Computed properties of CoCu (Imma)

CoCu was derived from CoCu (C2/m; itself made from Cu by substitution) by rearranging the Co and Cu atoms into a pattern of space group Imma.

PBEsol: plane-wave DFT (GPAW), gave the structure
PET-OMat-S: machine-learned potential, relaxed for itself

Computing times, on virtual CPUs of a shared server
Method | k-points | One run
PBEsol (GPAW) | 8×8×8 | 4 min on 8 CPUs
PET-OMat-S | n/a | under 1 s on 1 CPU
One run is the wall time to compute the 8-atom cell from scratch, at fixed geometry with those k-points, plus any analysis of its bands, orbitals and charges, which differs between methods.

The density of states is a broadened average over interpolated bands, and can be 20% or more from the value at the Fermi level itself. The spins were started parallel, and another order may lie lower.

Orthorhombic, Imma (No. 74), with a = 5.001 Å, b = 6.963 Å, c = 5.035 Å
Co 4d (1/4, 1/4, 3/4), 4b (0, 0, 1/2)
Cu 4a (0, 0, 0), 4c (1/4, 1/4, 1/4)

Property | Method and value
Formation energy (eV/atom) | PBEsol gives 0.160, PET-OMat-S gives 0.155
Spin moment per atom (μB) | PBEsol gives 0.82
Volume per atom (Å³) | PBEsol gives 10.96, PET-OMat-S gives 11.34
Bulk modulus (GPa) | PET-OMat-S gives 170
Density of states within 0.4 eV of E_F (states/eV per atom) | PBEsol gives 0.97

It has no band gap in PBEsol, and the states at the Fermi level are mainly Co d.

At 0 K, PET-OMat-S finds no imaginary vibration in a supercell of 64 atoms. In PBEsol another ordering, of space group Fd-3m, lies 23 meV/atom lower.